Relaxed structures: In2AlPSb2

In In2AlPSb2, one Al atom in 6 (next to 2 P and 2 Sb) was replaced by Mg, Si or Ga. All runs used one cell of 36 atoms, in which the atoms and the lattice relaxed.

Mg substituting for Al (next to 2 P and 2 Sb) in In2AlPSb2 (Cm), 1 in 6, relaxed in r2SCAN:
36
Lattice="-7.2497 -6.5215 -0.0055 -7.2497 6.5215 -0.0055 5.264 0 -11.3306" pbc="T T T"
P -4.477 -2.333 -10.883
P 2.72 0 -10.863
P -4.477 2.333 -10.883
Mg -5.035 0 -9.878
Al 2.172 -2.131 -9.782
Al 2.172 2.131 -9.782
Sb -0.487 -2.172 -9.301
Sb -7.782 0 -9.317
Sb -0.487 2.172 -9.301
In -8.465 -2.158 -7.703
In -1.202 0 -7.668
In -8.465 2.158 -7.703
Sb -3.981 -4.336 -7.332
Sb -3.955 0 -7.32
Sb -3.981 4.336 -7.332
In -4.573 -2.145 -5.696
In -11.79 0 -5.692
In -4.573 2.145 -5.696
Sb -7.301 -2.176 -5.127
Sb -0.012 0 -5.114
Sb -7.301 2.176 -5.127
In -7.871 -4.354 -3.457
In -7.863 0 -3.455
In -7.871 4.354 -3.457
Sb -3.417 -2.162 -3.152
Sb -3.417 2.162 -3.152
Sb -10.644 0 -3.123
In -4.222 0 -1.554
In -4.151 -4.324 -1.545
In -4.151 4.324 -1.545
P -6.736 -4.372 -1.151
P -6.736 4.372 -1.151
P -6.802 0 -1.115
Al -7.421 -2.235 -0.109
Al -0.181 0 -0.079
Al -7.421 2.235 -0.109

Mg substituting for Al (next to 2 P and 2 Sb) in In2AlPSb2 (Cm), 1 in 6, relaxed in PBEsol:
36
Lattice="-7.2143 -6.4951 -0.0059 -7.2143 6.4951 -0.0059 5.2377 0 -11.2584" pbc="T T T"
P -4.459 -2.328 -10.816
P 2.703 0 -10.798
P -4.459 2.328 -10.816
Mg -5.002 0 -9.852
Al 2.159 -2.116 -9.72
Al 2.159 2.116 -9.72
Sb -7.732 0 -9.262
Sb -0.487 -2.161 -9.242
Sb -0.487 2.161 -9.242
In -8.422 -2.148 -7.656
In -8.422 2.148 -7.656
In -1.206 0 -7.616
Sb -3.961 -4.317 -7.282
Sb -3.952 0 -7.29
Sb -3.961 4.317 -7.282
In -4.551 -2.132 -5.66
In -11.729 0 -5.652
In -4.551 2.132 -5.66
Sb -7.267 -2.169 -5.092
Sb -0.013 0 -5.081
Sb -7.267 2.169 -5.092
In -7.83 -4.339 -3.428
In -7.819 0 -3.43
In -7.83 4.339 -3.428
Sb -3.399 -2.15 -3.13
Sb -10.587 0 -3.099
Sb -3.399 2.15 -3.13
In -4.134 -4.306 -1.534
In -4.209 0 -1.537
In -4.134 4.306 -1.534
P -6.697 -4.356 -1.137
P -6.77 0 -1.098
P -6.697 4.356 -1.137
Al -7.385 -2.227 -0.115
Al -0.181 0 -0.08
Al -7.385 2.227 -0.115

Si substituting for Al (next to 2 P and 2 Sb) in In2AlPSb2 (Cm), 1 in 6, relaxed in r2SCAN:
36
Lattice="-7.198 -6.6082 -0.0424 -7.198 6.6082 -0.0424 5.169 0 -11.1435" pbc="T T T"
P -4.57 -2.223 -10.671
P 2.678 0 -10.681
P -4.57 2.223 -10.671
Al -5.067 -4.443 -9.69
Si -5.052 0 -9.712
Al -5.067 4.443 -9.69
Sb -0.51 -2.199 -9.189
Sb -7.645 0 -9.22
Sb -0.51 2.199 -9.189
In -8.363 -2.215 -7.639
In -1.221 0 -7.631
In -8.363 2.215 -7.639
Sb -3.941 -4.433 -7.277
Sb -4.004 0 -7.313
Sb -3.941 4.433 -7.277
In -4.561 -2.23 -5.691
In -11.769 0 -5.693
In -4.561 2.23 -5.691
Sb -7.262 -2.206 -5.063
Sb -0.098 0 -5.051
Sb -7.262 2.206 -5.063
In -7.84 -4.413 -3.457
In -7.843 0 -3.454
In -7.84 4.413 -3.457
Sb -3.423 -2.201 -3.108
Sb -10.629 0 -3.123
Sb -3.423 2.201 -3.108
In -4.173 0 -1.562
In -4.171 -4.394 -1.545
In -4.171 4.394 -1.545
P -6.749 -4.397 -1.135
P -6.755 0 -1.128
P -6.749 4.397 -1.135
Al -7.39 -2.199 -0.116
Al -0.148 0 -0.107
Al -7.39 2.199 -0.116

Si substituting for Al (next to 2 P and 2 Sb) in In2AlPSb2 (Cm), 1 in 6, relaxed in PBEsol:
36
Lattice="-7.161 -6.5882 -0.0521 -7.161 6.5882 -0.0521 5.127 0 -11.0566" pbc="T T T"
P -4.573 -2.168 -10.598
P 2.641 0 -10.597
P -4.573 2.168 -10.598
Al -5.048 -4.411 -9.646
Si -5.045 0 -9.634
Al -5.048 4.411 -9.646
Sb -7.622 0 -9.171
Sb -0.517 -2.194 -9.138
Sb -0.517 2.194 -9.138
In -8.319 -2.212 -7.599
In -1.207 0 -7.585
In -8.319 2.212 -7.599
Sb -3.98 0 -7.256
Sb -3.925 -4.418 -7.24
Sb -3.925 4.418 -7.24
In -4.538 -2.229 -5.651
In -11.72 0 -5.681
In -4.538 2.229 -5.651
Sb -7.231 -2.199 -5.034
Sb -0.11 0 -5.009
Sb -7.231 2.199 -5.034
In -7.798 -4.397 -3.434
In -7.808 0 -3.433
In -7.798 4.397 -3.434
Sb -3.407 -2.197 -3.078
Sb -10.587 0 -3.122
Sb -3.407 2.197 -3.078
In -4.168 -4.389 -1.534
In -4.153 0 -1.548
In -4.168 4.389 -1.534
P -6.726 -4.378 -1.119
P -6.715 0 -1.127
P -6.726 4.378 -1.119
Al -7.356 -2.178 -0.138
Al -0.156 0 -0.12
Al -7.356 2.178 -0.138

Ga substituting for Al (next to 2 P and 2 Sb) in In2AlPSb2 (Cm), 1 in 6, relaxed in r2SCAN:
36
Lattice="-7.2315 -6.5436 -0.0288 -7.2315 6.5436 -0.0288 5.2146 0 -11.2303" pbc="T T T"
P -4.539 -2.182 -10.79
P 2.697 0 -10.757
P -4.539 2.182 -10.79
Al -5.095 -4.36 -9.712
Ga -5.115 0 -9.672
Al -5.095 4.36 -9.712
Sb -0.506 -2.182 -9.257
Sb -7.748 0 -9.266
Sb -0.506 2.182 -9.257
In -8.424 -2.19 -7.671
In -1.184 0 -7.654
In -8.424 2.19 -7.671
Sb -3.961 -4.363 -7.304
Sb -3.948 0 -7.295
Sb -3.961 4.363 -7.304
In -4.578 -2.184 -5.688
In -11.806 0 -5.717
In -4.578 2.184 -5.688
Sb -7.289 -2.182 -5.103
Sb -0.057 0 -5.079
Sb -7.289 2.182 -5.103
In -7.865 -4.365 -3.471
In -7.867 0 -3.471
In -7.865 4.365 -3.471
Sb -10.653 0 -3.155
Sb -3.42 -2.181 -3.127
Sb -3.42 2.181 -3.127
In -4.18 -4.363 -1.566
In -4.181 0 -1.567
In -4.18 4.363 -1.566
P -6.763 -4.362 -1.151
P -6.764 0 -1.152
P -6.763 4.362 -1.151
Al -7.405 -2.179 -0.126
Al -0.167 0 -0.1
Al -7.405 2.179 -0.126

Ga substituting for Al (next to 2 P and 2 Sb) in In2AlPSb2 (Cm), 1 in 6, relaxed in PBEsol:
36
Lattice="-7.1968 -6.5201 -0.0335 -7.1968 6.5201 -0.0335 5.1821 0 -11.1535" pbc="T T T"
P -4.533 -2.167 -10.724
P 2.67 0 -10.687
P -4.533 2.167 -10.724
Al -5.074 -4.341 -9.664
Al -5.074 4.341 -9.664
Ga -5.094 0 -9.618
Sb -0.509 -2.175 -9.203
Sb -7.716 0 -9.216
Sb -0.509 2.175 -9.203
In -8.386 -2.181 -7.629
In -1.18 0 -7.609
In -8.386 2.181 -7.629
Sb -3.947 -4.347 -7.261
Sb -3.947 4.347 -7.261
Sb -3.932 0 -7.249
In -4.556 -2.177 -5.651
In -11.75 0 -5.687
In -4.556 2.177 -5.651
Sb -7.257 -2.174 -5.073
Sb -7.257 2.174 -5.073
Sb -0.061 0 -5.044
In -7.826 -4.349 -3.447
In -7.829 0 -3.447
In -7.826 4.349 -3.447
Sb -3.404 -2.173 -3.103
Sb -10.603 0 -3.139
Sb -3.404 2.173 -3.103
In -4.166 -4.347 -1.553
In -4.167 0 -1.554
In -4.166 4.347 -1.553
P -6.73 -4.346 -1.14
P -6.73 0 -1.142
P -6.73 4.346 -1.14
Al -7.375 -2.17 -0.137
Al -0.171 0 -0.106
Al -7.375 2.17 -0.137
